Monoclinic Y2Cu3In from first principles

Y2Cu3In was modelled from Y2Cu3Zn (Cm) by replacing Zn by In.

How was it computed?
The DFT code relaxed the cell in r2SCAN, with the DFT code's soft PAW datasets, plane waves to 500 eV, Gaussian smearing of 0.1 eV. A copy was also relaxed with PBEsol.

Computing times, on virtual CPUs of a shared AMD EPYC server
Method | k-points | One run
r2SCAN | 11×11×8 | 2.3 min on 2 CPUs
PBEsol | 11×11×8 | 2.7 min on 1 CPU
r2SCAN+SOC | 11×11×8 | 1.8 min on 6 CPUs
HSE06 | 9×9×7 | 1.9 min on 8 CPUs
One run is the wall time to compute the 6-atom cell from scratch, at fixed geometry with those k-points, plus any analysis of its bands, orbitals and charges, which differs between methods.

The plasma energy is the unscreened one, from the bands' slopes on the Fermi surface, which was sampled on a fine grid of its own, and not on the k-mesh. It is not the plasmon's energy, which is shifted by transitions between bands. Among metals that have been measured, Drude fits to optical data mostly come within 10% of such values for simple and noble metals. They are up to about 40% lower for transition metals and their compounds, and lower still for strongly correlated ones. The mean over directions is a root mean square. The resistivity is only the part that phonons cause in a perfect, ordered crystal, by the Boltzmann equation with harmonic phonons and no thermal expansion. In tests, half of 74 compounds measured 1.1 to 2 times r2SCAN's value, or 1.2 to 2.1 times PBEsol's, in part from their defects. A quarter measured more, carbides often several times as much, and a few about a third less than was computed. The mean over directions is the inverse of the mean conductivity, and is near a polycrystal's value.

Where are the atoms?
The crystal is monoclinic (Cm). Its primitive cell in POSCAR format:
Y2Cu3In
1.0
4.8721 -2.1893 0.0803
4.8721 2.1893 0.0803
-4.4091 0 5.4065
Cu In Y
3 1 2
Direct
0.6344 0.6344 0.8174
0.5996 0.5996 0.3988
0.3002 0.3002 0.0077
0.2855 0.2855 0.6067
0.0086 0.0086 0.0084
0.8958 0.8958 0.3928

What is known of its stability?
At 0 K, r2SCAN finds no imaginary vibration in a supercell of 192 atoms.

What does the calculation predict?
Method | Formation energy (eV/atom) | Volume per atom (Å³) | Resistivity from phonons at 300 K (mean over directions), in μΩ cm | Drude plasma energy (mean over directions), in eV
r2SCAN | −0.325 | 19.48 | 58.4 | 3.56
PBEsol | −0.298 | 18.90 | 53.0 | 3.64

It has no band gap in r2SCAN. It has none in HSE06 either.